Monoclinic W2MoReTe8 from first principles

The starting structure is that of MoTe2 (P2_1/m), with 1/2 of the Mo replaced by W and 1/4 of the Mo replaced by Re in one ordered arrangement.

We optimised the atoms and lattice with plane-wave PBE+D3(BJ) in VASP, keeping the symmetry.

Computing times, on virtual CPUs of a shared server
Method | k-points | One run
PBE+D3(BJ) (VASP) | 5×9×2 | 3.3 min on 4 CPUs
r2SCAN (VASP) | 5×9×2 | 5 min on 4 CPUs
One run is the wall time to compute the 12-atom cell from scratch, at fixed geometry with those k-points, plus any analysis of its bands, orbitals and charges, which differs between methods.

A machine-learned potential finds that this structure, once disturbed, distorts and gains at least 16 meV per atom. The density of states is a broadened average over interpolated bands, and can be 20% or more from the value at the Fermi level itself. The k-mesh alone can make changes of about 3% in the density of states, so its trend here is hardly resolved.

The crystal is monoclinic (Pm). Its primitive cell in fractional coordinates:
a, b, c = 6.295, 3.447, 13.606 Å; α, β, γ = 90°, 94.99°, 90°
Mo 0.6841 0 0.4954
Te 0.5473 0.5 0.3504
Te 0.449 0 0.6491
Te 0.5929 0 0.1075
Te 0.4077 0.5 0.8925
Te 0.1036 0.5 0.1546
Te 0.8959 0 0.8452
Te 0.0509 0 0.3933
Te 0.955 0.5 0.6078
W 0.1806 0 0.0081
W 0.8198 0.5 0.9918
Re 0.3131 0.5 0.5044

Method | Formation energy (eV/atom) | Volume per atom (Å³) | Density of states within 0.4 eV of E_F (states/eV per atom)
PBE+D3(BJ) | −0.099 | 24.51 | 0.36

It has no band gap in PBE+D3(BJ).